Computed properties of Ta3NbGe4 (Pmmm)

Ta3NbGe4 was modelled from Ta3NbC4 (Pmmm; itself made from TaC by substitution) by replacing C by Ge.

Structure relaxed by PBE in the program VASP. Relaxed separately: the machine-learned potential PET-OMat-S.

Computing times, on virtual CPUs of a shared server
Method | k-points | One run
PBE (VASP) | 10×7×5 | 2.3 min on 6 CPUs
revTPSS (VASP) | 10×7×5 | 7.2 min on 6 CPUs
PET-OMat-S | n/a | under 1 s on 1 CPU
One run is the wall time to compute the 8-atom cell from scratch, at fixed geometry with those k-points, plus any analysis of its bands, orbitals and charges, which differs between methods.

A machine-learned potential finds that this structure, once disturbed, distorts and gains at least 262 meV per atom. The density of states is a broadened average over interpolated bands, and can be 20% or more from the value at the Fermi level itself.

Property | PBE | PET-OMat-S
Formation energy (eV/atom) | 0.062 | 0.057
Volume per atom (Å³) | 18.18 | 18.30
Density of states at E_F (states/eV per atom) | 0.67 | n/a

It has no band gap in PBE, and the states at the Fermi level are mainly Ta d and Nb d.

At 0 K, PET-OMat-S finds it unstable, with imaginary vibration at the zone centre (down to 76i cm⁻¹). In PBE it is unstable against its elements.

The crystal is orthorhombic (Pmmm). Its primitive cell in JSON:
{"lattice_angstrom": [[0.0, 0.0, -3.7193], [0.0, 5.2645, 0.0], [7.4286, 0.0, 0.0]], "species": ["Ge", "Ge", "Ge", "Ge", "Nb", "Ta", "Ta", "Ta"], "fractional": [[0.0, 0.5, 0.251], [0.0, 0.5, 0.749], [0.5, 0.0, 0.0], [0.5, 0.0, 0.5], [0.5, 0.5, 0.0], [0.0, 0.0, 0.7527], [0.0, 0.0, 0.2473], [0.5, 0.5, 0.5]]}